Tetragonal NiPdHg2 from first principles

This crystal was modelled from ZrHg (P4/mmm) by replacing 50% of the Zr by Pd in an ordered pattern, then replacing Zr by Ni.

The geometry is from r2SCAN (VASP, 450 eV cutoff) under symmetry constraints. Single-point runs followed with RPA@r2SCAN (VASP). Values from PBEsol (VASP) follow a separate relaxation.

Computing times, on virtual CPUs of a shared Intel Xeon server
Method | k-points | One run
r2SCAN (VASP) | 9×9×8 | not given
r2SCAN (GPAW) | 9×9×8 | 3.3 min on 4 CPUs
PBEsol (VASP) | 9×9×8 | not given
TPSS (VASP) | 9×9×8 | not given
MS-PBEl (VASP) | 9×9×8 | not given
RPA@r2SCAN (VASP) | n/a | not given
One run is the wall time to compute the 4-atom cell from scratch, at fixed geometry with those k-points, plus any analysis of its bands, orbitals and charges, which differs between methods. The RPA's time for a cell covers about twenty starts of its program, on the primitive cell and several k-meshes, which count as one run.

The cell's proportions changed by 27% as it relaxed. The properties listed below are for a state with no moment on Ni. The RPA's numerical error is about 5 meV per atom in a crystal with a clear gap and 15 in one without, or at times three times that, so it doesn't resolve smaller differences. Its formation energies count from magnetic elements whose own energies can be 0.1 to 0.2 eV per atom off. The Fermi velocity is from interpolated bands, which at times puts it 10 to 20% too low. The density of states is a broadened average over interpolated bands, and can be 20% or more from the value at the Fermi level itself.

Formation energy (eV/atom): r2SCAN gives 0.060, PBEsol gives −0.019, RPA@r2SCAN gives −0.030
Volume per atom (Å³): r2SCAN gives 16.57, PBEsol gives 16.10
Density of states at E_F (states/eV per atom): r2SCAN gives 0.38, PBEsol gives 0.38
Mean Fermi velocity (10⁵ m/s): r2SCAN gives 4.7, PBEsol gives 4.6

It has no band gap in r2SCAN, and the states at the Fermi level are mainly Ni d and Pd d. With 12×12×11 k-points in place of 9×9×8, r2SCAN gives a mean Fermi velocity of 5.4 × 10⁵ m/s. Local-orbital AM05 in the program SIESTA disagrees on the formation energy, giving −0.218 eV/atom.

At 0 K, the machine-learned potential PET-OMat-S finds a vibration that is very soft or unstable. In r2SCAN it is unstable against its elements.

The crystal is tetragonal (P4/mmm). Its primitive cell in fractional coordinates:
a, b, c = 4.233, 4.233, 3.699 Å; α, β, γ = 90°, 90°, 90°
Pd 0 0 0
Ni 0.5 0.5 0
Hg 0 0.5 0.5
Hg 0.5 0 0.5